Relaxed structures: La2ScPt2

In La2ScPt2, one Pt atom in 12 was replaced by Co or Zn. All runs used one cell of 30 atoms, in which the atoms and the lattice relaxed.

La2ScPt2 (P4/mbm), relaxed in r2SCAN:
{"group": "P4/mbm", "cell": {"a": 7.722, "c": 4.18}, "sites": [["La", "4g", 0.1679, 0.6679, 0], ["Pt", "4h", 0.1404, 0.3596, 0.5], ["Sc", "2b", 0, 0, 0.5]]}

La2ScPt2 (P4/mbm), relaxed in PBEsol:
{"group": "P4/mbm", "cell": {"a": 7.59, "c": 4.155}, "sites": [["La", "4g", 0.1683, 0.6683, 0], ["Pt", "4h", 0.1387, 0.3613, 0.5], ["Sc", "2b", 0, 0, 0.5]]}

La2ScPt2 (P4/mbm), relaxed in HSE06:
{"group": "P4/mbm", "cell": {"a": 7.735, "c": 4.178}, "sites": [["La", "4g", 0.1686, 0.6686, 0], ["Pt", "4h", 0.1391, 0.3609, 0.5], ["Sc", "2b", 0, 0, 0.5]]}

La2ScPt2 (P4/mbm), relaxed in HISS:
{"group": "P4/mbm", "cell": {"a": 7.747, "c": 4.194}, "sites": [["La", "4g", 0.1689, 0.6689, 0], ["Pt", "4h", 0.1383, 0.3617, 0.5], ["Sc", "2b", 0, 0, 0.5]]}

Co substituting for Pt in La2ScPt2 (P4/mbm), 1 in 12, relaxed in r2SCAN:
{"group": "Amm2", "cell": {"a": 12.559, "b": 10.933, "c": 10.791}, "sites": [["Co", "2a", 0, 0, 0.8488], ["La", "2b", 0.5, 0, 0.3339], ["La", "2b", 0.5, 0, 0.6682], ["La", "4c", 0.1564, 0, 0.6784], ["La", "4c", 0.1655, 0, 0.3348], ["La", "4e", 0.5, 0.169, 0.9992], ["La", "8f", 0.1646, 0.1654, 0.9974], ["Pt", "2a", 0, 0, 0.1353], ["Pt", "4c", 0.3335, 0, 0.142], ["Pt", "4c", 0.334, 0, 0.8593], ["Pt", "4d", 0, 0.1419, 0.4957], ["Pt", "8f", 0.331, 0.1398, 0.5018], ["Sc", "4d", 0, 0.2492, 0.751], ["Sc", "8f", 0.332, 0.2499, 0.249]]}

Co substituting for Pt in La2ScPt2 (P4/mbm), 1 in 12, relaxed in PBEsol:
{"group": "Amm2", "cell": {"a": 12.488, "b": 10.72, "c": 10.62}, "sites": [["Co", "2a", 0, 0, 0.8564], ["La", "2b", 0.5, 0, 0.3329], ["La", "2b", 0.5, 0, 0.6678], ["La", "4c", 0.1576, 0, 0.6779], ["La", "4c", 0.1655, 0, 0.3335], ["La", "4e", 0.5, 0.1696, 0.9991], ["La", "8f", 0.1642, 0.1658, 0.9971], ["Pt", "2a", 0, 0, 0.1335], ["Pt", "4c", 0.3334, 0, 0.1392], ["Pt", "4c", 0.334, 0, 0.8608], ["Pt", "4d", 0, 0.1393, 0.4978], ["Pt", "8f", 0.3307, 0.1382, 0.5018], ["Sc", "4d", 0, 0.2491, 0.7509], ["Sc", "8f", 0.3317, 0.2498, 0.2489]]}

Co substituting for Pt in La2ScPt2 (P4/mbm), 1 in 12, relaxed in HSE06:
{"group": "Amm2", "cell": {"a": 12.583, "b": 10.986, "c": 10.752}, "sites": [["Co", "2a", 0, 0, 0.8438], ["La", "2b", 0.5, 0, 0.3339], ["La", "2b", 0.5, 0, 0.67], ["La", "4c", 0.1556, 0, 0.6803], ["La", "4c", 0.1648, 0, 0.334], ["La", "4e", 0.5, 0.1692, 0.9992], ["La", "8f", 0.165, 0.1663, 0.9982], ["Pt", "2a", 0, 0, 0.1339], ["Pt", "4c", 0.3334, 0, 0.1417], ["Pt", "4c", 0.3335, 0, 0.86], ["Pt", "4d", 0, 0.1405, 0.4933], ["Pt", "8f", 0.3308, 0.1371, 0.5017], ["Sc", "4d", 0, 0.2483, 0.7515], ["Sc", "8f", 0.3322, 0.25, 0.7496]]}

Co substituting for Pt in La2ScPt2 (P4/mbm), 1 in 12, relaxed in HISS:
{"group": "Amm2", "cell": {"a": 12.57, "b": 11.063, "c": 10.759}, "sites": [["Co", "2a", 0, 0, 0.8371], ["La", "2b", 0.5, 0, 0.3335], ["La", "2b", 0.5, 0, 0.6702], ["La", "4c", 0.1544, 0, 0.6819], ["La", "4c", 0.1664, 0, 0.3343], ["La", "4e", 0.5, 0.1691, 0.9989], ["La", "8f", 0.1645, 0.1662, 0.9981], ["Pt", "2a", 0, 0, 0.1364], ["Pt", "4c", 0.3334, 0, 0.86], ["Pt", "4c", 0.3334, 0, 0.1415], ["Pt", "4d", 0, 0.1387, 0.4923], ["Pt", "8f", 0.3306, 0.1356, 0.5028], ["Sc", "4d", 0, 0.2498, 0.7519], ["Sc", "8f", 0.3323, 0.2497, 0.7494]]}

Zn substituting for Pt in La2ScPt2 (P4/mbm), 1 in 12, relaxed in r2SCAN:
{"group": "Amm2", "cell": {"a": 12.474, "b": 10.984, "c": 10.964}, "sites": [["La", "2b", 0.5, 0, 0.3317], ["La", "2b", 0.5, 0, 0.6692], ["La", "4c", 0.1684, 0, 0.3307], ["La", "4c", 0.1702, 0, 0.6648], ["La", "4e", 0.5, 0.1675, 0.9992], ["La", "8f", 0.1685, 0.1719, 0.0004], ["Pt", "2a", 0, 0, 0.1316], ["Pt", "4c", 0.3317, 0, 0.8612], ["Pt", "4c", 0.3338, 0, 0.1396], ["Pt", "4d", 0, 0.1375, 0.5034], ["Pt", "8f", 0.3348, 0.1398, 0.501], ["Sc", "4d", 0, 0.2452, 0.2482], ["Sc", "8f", 0.333, 0.2498, 0.2497], ["Zn", "2a", 0, 0, 0.869]]}

Zn substituting for Pt in La2ScPt2 (P4/mbm), 1 in 12, relaxed in PBEsol:
{"group": "Amm2", "cell": {"a": 12.396, "b": 10.8, "c": 10.771}, "sites": [["La", "2b", 0.5, 0, 0.3312], ["La", "2b", 0.5, 0, 0.6696], ["La", "4c", 0.1679, 0, 0.3305], ["La", "4c", 0.1696, 0, 0.6662], ["La", "4e", 0.5, 0.1681, 0.9992], ["La", "8f", 0.169, 0.1723, 0.0005], ["Pt", "2a", 0, 0, 0.1304], ["Pt", "4c", 0.3318, 0, 0.8629], ["Pt", "4c", 0.3337, 0, 0.1378], ["Pt", "4d", 0, 0.1363, 0.5028], ["Pt", "8f", 0.3347, 0.1375, 0.5006], ["Sc", "4d", 0, 0.2451, 0.248], ["Sc", "8f", 0.3334, 0.2497, 0.2496], ["Zn", "2a", 0, 0, 0.8711]]}

Zn substituting for Pt in La2ScPt2 (P4/mbm), 1 in 12, relaxed in HSE06:
{"group": "Amm2", "cell": {"a": 12.445, "b": 10.986, "c": 11.036}, "sites": [["La", "2b", 0.5, 0, 0.3308], ["La", "2b", 0.5, 0, 0.6697], ["La", "4c", 0.1703, 0, 0.3308], ["La", "4c", 0.1722, 0, 0.6636], ["La", "4e", 0.5, 0.1675, 0.9991], ["La", "8f", 0.1671, 0.1729, 0.0008], ["Pt", "2a", 0, 0, 0.1326], ["Pt", "4c", 0.3312, 0, 0.8636], ["Pt", "4c", 0.3336, 0, 0.1374], ["Pt", "4d", 0, 0.135, 0.5034], ["Pt", "8f", 0.3354, 0.1397, 0.5014], ["Sc", "4d", 0, 0.2449, 0.2485], ["Sc", "8f", 0.3326, 0.2499, 0.7497], ["Zn", "2a", 0, 0, 0.8664]]}

Zn substituting for Pt in La2ScPt2 (P4/mbm), 1 in 12, relaxed in HISS:
{"group": "Amm2", "cell": {"a": 12.478, "b": 10.991, "c": 11.088}, "sites": [["La", "2b", 0.5, 0, 0.3304], ["La", "2b", 0.5, 0, 0.67], ["La", "4c", 0.1709, 0, 0.3308], ["La", "4c", 0.1725, 0, 0.6636], ["La", "4e", 0.5, 0.1681, 0.9992], ["La", "8f", 0.1662, 0.173, 0.0009], ["Pt", "2a", 0, 0, 0.132], ["Pt", "4c", 0.3312, 0, 0.8649], ["Pt", "4c", 0.3337, 0, 0.1364], ["Pt", "4d", 0, 0.1338, 0.5026], ["Pt", "8f", 0.3354, 0.1397, 0.5016], ["Sc", "4d", 0, 0.2453, 0.2491], ["Sc", "8f", 0.3322, 0.2497, 0.7497], ["Zn", "2a", 0, 0, 0.8655]]}
